Relaxed structures: Zr2Ti3NbN6

One point defect at a time was put into Zr2Ti3NbN6: N vacancy (site 2 of 6); N vacancy (site 6 of 6); Zr vacancy (site 2 of 2). The perfect cell has 48 atoms. Its lattice was held, and the atoms relaxed.

Zr2Ti3NbN6 (Pmm2), relaxed in r2SCAN+D3(BJ)-ATM:
{"group": "Pmm2", "cell": {"a": 3.097, "b": 4.388, "c": 9.311}, "sites": [["N", "1a", 0, 0, 0.0002], ["N", "1a", 0, 0, 0.3438], ["N", "1a", 0, 0, 0.6553], ["N", "1d", 0.5, 0.5, 0.1695], ["N", "1d", 0.5, 0.5, 0.4913], ["N", "1d", 0.5, 0.5, 0.8391], ["Nb", "1b", 0, 0.5, 0.6596], ["Ti", "1b", 0, 0.5, 0.0024], ["Ti", "1b", 0, 0.5, 0.3387], ["Ti", "1c", 0.5, 0, 0.4994], ["Zr", "1c", 0.5, 0, 0.1712], ["Zr", "1c", 0.5, 0, 0.8296]]}

A neutral N vacancy (site 2 of 6) in Zr2Ti3NbN6 (Pmm2), 48-atom cell, relaxed in r2SCAN:
{"group": "Fmm2", "cell": {"a": 8.795, "b": 12.422, "c": 18.651}, "sites": [["N", "4a", 0, 0, 0.043], ["N", "4a", 0, 0, 0.2131], ["N", "4a", 0, 0, 0.5447], ["N", "4a", 0, 0, 0.71], ["N", "4a", 0, 0, 0.8723], ["N", "8c", 0, 0.2474, 0.3695], ["N", "8c", 0, 0.2492, 0.7089], ["N", "8c", 0, 0.2495, 0.5446], ["N", "16e", 0.2494, 0.1254, 0.125], ["N", "16e", 0.2496, 0.1248, 0.7971], ["N", "16e", 0.25, 0.1247, 0.4526], ["Nb", "8c", 0, 0.1252, 0.4558], ["Nb", "8c", 0, 0.1317, 0.9541], ["Ti", "8b", 0.25, 0.25, 0.3753], ["Ti", "8c", 0, 0.119, 0.1301], ["Ti", "8c", 0, 0.1235, 0.6249], ["Ti", "8c", 0, 0.1268, 0.7945], ["Ti", "8c", 0, 0.129, 0.2902], ["Ti", "8d", 0.2369, 0, 0.8748], ["Zr", "8b", 0.25, 0.25, 0.0397], ["Zr", "8b", 0.25, 0.25, 0.2111], ["Zr", "8d", 0.2495, 0, 0.0392], ["Zr", "8d", 0.2499, 0, 0.2107]]}

A neutral N vacancy (site 2 of 6) in Zr2Ti3NbN6 (Pmm2), 48-atom cell, relaxed in PBEsol:
{"group": "Fmm2", "cell": {"a": 8.732, "b": 12.342, "c": 18.511}, "sites": [["N", "4a", 0, 0, 0.0429], ["N", "4a", 0, 0, 0.2124], ["N", "4a", 0, 0, 0.5439], ["N", "4a", 0, 0, 0.7099], ["N", "4a", 0, 0, 0.8721], ["N", "8c", 0, 0.2473, 0.3702], ["N", "8c", 0, 0.2492, 0.7089], ["N", "8c", 0, 0.2496, 0.0447], ["N", "16e", 0.2496, 0.1245, 0.4523], ["N", "16e", 0.2496, 0.1253, 0.125], ["N", "16e", 0.2496, 0.1248, 0.2974], ["Nb", "8c", 0, 0.127, 0.4573], ["Nb", "8c", 0, 0.1305, 0.9545], ["Ti", "8b", 0.25, 0.25, 0.3748], ["Ti", "8c", 0, 0.1201, 0.1295], ["Ti", "8c", 0, 0.123, 0.625], ["Ti", "8c", 0, 0.127, 0.7941], ["Ti", "8c", 0, 0.1297, 0.2897], ["Ti", "8d", 0.2352, 0, 0.8747], ["Zr", "8b", 0.25, 0.25, 0.0396], ["Zr", "8b", 0.25, 0.25, 0.2111], ["Zr", "8d", 0.2497, 0, 0.0393], ["Zr", "8d", 0.2497, 0, 0.211]]}

A neutral N vacancy (site 2 of 6) in Zr2Ti3NbN6 (Pmm2), 48-atom cell, relaxed in r2SCAN+D3(BJ)-ATM:
{"group": "Fmm2", "cell": {"a": 8.777, "b": 12.389, "c": 18.621}, "sites": [["N", "4a", 0, 0, 0.0433], ["N", "4a", 0, 0, 0.2132], ["N", "4a", 0, 0, 0.545], ["N", "4a", 0, 0, 0.71], ["N", "4a", 0, 0, 0.8721], ["N", "8c", 0, 0.2475, 0.3698], ["N", "8c", 0, 0.249, 0.7089], ["N", "8c", 0, 0.2494, 0.5444], ["N", "16e", 0.2494, 0.1253, 0.125], ["N", "16e", 0.2497, 0.1248, 0.7971], ["N", "16e", 0.2499, 0.1248, 0.4525], ["Nb", "8c", 0, 0.1242, 0.4555], ["Nb", "8c", 0, 0.1309, 0.9541], ["Ti", "8b", 0.25, 0.25, 0.3753], ["Ti", "8c", 0, 0.1193, 0.13], ["Ti", "8c", 0, 0.1238, 0.625], ["Ti", "8c", 0, 0.1267, 0.7945], ["Ti", "8c", 0, 0.1289, 0.2904], ["Ti", "8d", 0.2376, 0, 0.875], ["Zr", "8b", 0.25, 0.25, 0.0397], ["Zr", "8b", 0.25, 0.25, 0.2111], ["Zr", "8d", 0.2495, 0, 0.0391], ["Zr", "8d", 0.2499, 0, 0.2107]]}

A neutral N vacancy (site 6 of 6) in Zr2Ti3NbN6 (Pmm2), 48-atom cell, relaxed in r2SCAN:
{"group": "Fmm2", "cell": {"a": 8.795, "b": 12.422, "c": 18.651}, "sites": [["N", "4a", 0, 0, 0.0433], ["N", "4a", 0, 0, 0.2091], ["N", "4a", 0, 0, 0.3709], ["N", "4a", 0, 0, 0.7089], ["N", "4a", 0, 0, 0.8721], ["N", "8c", 0, 0.2486, 0.2107], ["N", "8c", 0, 0.2497, 0.8701], ["N", "8c", 0, 0.2499, 0.0453], ["N", "16e", 0.2497, 0.1253, 0.9527], ["N", "16e", 0.2499, 0.1253, 0.125], ["N", "16e", 0.25, 0.1251, 0.7968], ["Nb", "8c", 0, 0.126, 0.4546], ["Nb", "8c", 0, 0.1276, 0.9552], ["Ti", "8b", 0.25, 0.25, 0.3749], ["Ti", "8c", 0, 0.1203, 0.7921], ["Ti", "8c", 0, 0.1244, 0.2949], ["Ti", "8c", 0, 0.1255, 0.1248], ["Ti", "8c", 0, 0.1288, 0.629], ["Ti", "8d", 0.2496, 0, 0.375], ["Zr", "8b", 0.25, 0.25, 0.0396], ["Zr", "8b", 0.25, 0.25, 0.2104], ["Zr", "8d", 0.2488, 0, 0.5397], ["Zr", "8d", 0.25, 0, 0.7104]]}

A neutral N vacancy (site 6 of 6) in Zr2Ti3NbN6 (Pmm2), 48-atom cell, relaxed in PBEsol:
{"group": "Fmm2", "cell": {"a": 8.732, "b": 12.342, "c": 18.511}, "sites": [["N", "4a", 0, 0, 0.0432], ["N", "4a", 0, 0, 0.209], ["N", "4a", 0, 0, 0.3715], ["N", "4a", 0, 0, 0.7088], ["N", "4a", 0, 0, 0.8725], ["N", "8c", 0, 0.2486, 0.2106], ["N", "8c", 0, 0.249, 0.5451], ["N", "8c", 0, 0.2493, 0.87], ["N", "16e", 0.2493, 0.1251, 0.6249], ["N", "16e", 0.2499, 0.1251, 0.4527], ["N", "16e", 0.25, 0.1251, 0.297], ["Nb", "8c", 0, 0.1277, 0.9557], ["Nb", "8c", 0, 0.128, 0.4535], ["Ti", "8b", 0.25, 0.25, 0.3749], ["Ti", "8c", 0, 0.1211, 0.792], ["Ti", "8c", 0, 0.1237, 0.2941], ["Ti", "8c", 0, 0.1255, 0.1252], ["Ti", "8c", 0, 0.1301, 0.6298], ["Ti", "8d", 0.2486, 0, 0.3748], ["Zr", "8b", 0.25, 0.25, 0.0397], ["Zr", "8b", 0.25, 0.25, 0.2105], ["Zr", "8d", 0.2493, 0, 0.0397], ["Zr", "8d", 0.2496, 0, 0.7104]]}

A neutral N vacancy (site 6 of 6) in Zr2Ti3NbN6 (Pmm2), 48-atom cell, relaxed in r2SCAN+D3(BJ)-ATM:
{"group": "Fmm2", "cell": {"a": 8.777, "b": 12.389, "c": 18.621}, "sites": [["N", "4a", 0, 0, 0.0436], ["N", "4a", 0, 0, 0.2091], ["N", "4a", 0, 0, 0.3708], ["N", "4a", 0, 0, 0.7088], ["N", "4a", 0, 0, 0.8718], ["N", "8c", 0, 0.2486, 0.2108], ["N", "8c", 0, 0.2496, 0.045], ["N", "8c", 0, 0.2498, 0.8703], ["N", "16e", 0.2497, 0.1254, 0.9526], ["N", "16e", 0.2499, 0.1251, 0.7968], ["N", "16e", 0.2499, 0.1253, 0.1251], ["Nb", "8c", 0, 0.1254, 0.4547], ["Nb", "8c", 0, 0.1266, 0.9551], ["Ti", "8b", 0.25, 0.25, 0.3749], ["Ti", "8c", 0, 0.1206, 0.7922], ["Ti", "8c", 0, 0.1244, 0.2948], ["Ti", "8c", 0, 0.1255, 0.1249], ["Ti", "8c", 0, 0.1288, 0.6288], ["Ti", "8d", 0.2492, 0, 0.3752], ["Zr", "8b", 0.25, 0.25, 0.0396], ["Zr", "8b", 0.25, 0.25, 0.2103], ["Zr", "8d", 0.2482, 0, 0.5397], ["Zr", "8d", 0.2498, 0, 0.7104]]}

A neutral Zr vacancy (site 2 of 2) in Zr2Ti3NbN6 (Pmm2), 48-atom cell, relaxed in r2SCAN:
{"group": "Fmm2", "cell": {"a": 8.795, "b": 12.422, "c": 18.651}, "sites": [["N", "8b", 0.25, 0.25, 0.1166], ["N", "8b", 0.25, 0.25, 0.2983], ["N", "8b", 0.25, 0.25, 0.4596], ["N", "8c", 0, 0.1222, 0.2015], ["N", "8c", 0, 0.1225, 0.7043], ["N", "8c", 0, 0.1243, 0.3761], ["N", "8c", 0, 0.1244, 0.5462], ["N", "8c", 0, 0.1272, 0.0473], ["N", "8c", 0, 0.1278, 0.8742], ["N", "8d", 0.2494, 0, 0.2933], ["N", "8d", 0.2498, 0, 0.9591], ["N", "8d", 0.2498, 0, 0.6219], ["Nb", "16e", 0.2498, 0.1336, 0.7046], ["Ti", "4a", 0, 0, 0.1192], ["Ti", "4a", 0, 0, 0.6237], ["Ti", "8c", 0, 0.2451, 0.6258], ["Ti", "16e", 0.2347, 0.122, 0.0417], ["Ti", "16e", 0.2373, 0.1221, 0.8792], ["Zr", "4a", 0, 0, 0.2913], ["Zr", "4a", 0, 0, 0.4618], ["Zr", "4a", 0, 0, 0.7937], ["Zr", "8c", 0, 0.2468, 0.9606], ["Zr", "8c", 0, 0.2473, 0.2889]]}

A neutral Zr vacancy (site 2 of 2) in Zr2Ti3NbN6 (Pmm2), 48-atom cell, relaxed in PBEsol:
{"group": "Fmm2", "cell": {"a": 8.732, "b": 12.342, "c": 18.511}, "sites": [["N", "8b", 0.25, 0.25, 0.1186], ["N", "8b", 0.25, 0.25, 0.2963], ["N", "8b", 0.25, 0.25, 0.4596], ["N", "8c", 0, 0.123, 0.201], ["N", "8c", 0, 0.1233, 0.7042], ["N", "8c", 0, 0.1245, 0.3761], ["N", "8c", 0, 0.1246, 0.5466], ["N", "8c", 0, 0.1267, 0.0473], ["N", "8c", 0, 0.1273, 0.8744], ["N", "8d", 0.2478, 0, 0.9592], ["N", "8d", 0.2495, 0, 0.1212], ["N", "8d", 0.2498, 0, 0.2941], ["Nb", "16e", 0.2498, 0.1287, 0.7046], ["Ti", "4a", 0, 0, 0.1197], ["Ti", "4a", 0, 0, 0.6246], ["Ti", "8c", 0, 0.2461, 0.6259], ["Ti", "16e", 0.2376, 0.122, 0.0416], ["Ti", "16e", 0.2401, 0.1219, 0.8791], ["Zr", "4a", 0, 0, 0.2905], ["Zr", "4a", 0, 0, 0.4615], ["Zr", "4a", 0, 0, 0.7935], ["Zr", "8c", 0, 0.2466, 0.9607], ["Zr", "8c", 0, 0.2474, 0.289]]}

A neutral Zr vacancy (site 2 of 2) in Zr2Ti3NbN6 (Pmm2), 48-atom cell, relaxed in r2SCAN+D3(BJ)-ATM:
{"group": "Fmm2", "cell": {"a": 8.777, "b": 12.389, "c": 18.621}, "sites": [["N", "8b", 0.25, 0.25, 0.1166], ["N", "8b", 0.25, 0.25, 0.2984], ["N", "8b", 0.25, 0.25, 0.4596], ["N", "8c", 0, 0.1223, 0.2014], ["N", "8c", 0, 0.1225, 0.7043], ["N", "8c", 0, 0.1243, 0.3761], ["N", "8c", 0, 0.1245, 0.5463], ["N", "8c", 0, 0.127, 0.0473], ["N", "8c", 0, 0.1277, 0.8743], ["N", "8d", 0.2494, 0, 0.2933], ["N", "8d", 0.2496, 0, 0.9592], ["N", "8d", 0.2498, 0, 0.6219], ["Nb", "16e", 0.2497, 0.1334, 0.7046], ["Ti", "4a", 0, 0, 0.1192], ["Ti", "4a", 0, 0, 0.6238], ["Ti", "8c", 0, 0.2452, 0.6259], ["Ti", "16e", 0.2351, 0.1221, 0.0416], ["Ti", "16e", 0.2376, 0.1222, 0.8792], ["Zr", "4a", 0, 0, 0.2911], ["Zr", "4a", 0, 0, 0.4618], ["Zr", "4a", 0, 0, 0.7936], ["Zr", "8c", 0, 0.2467, 0.9607], ["Zr", "8c", 0, 0.2473, 0.2889]]}
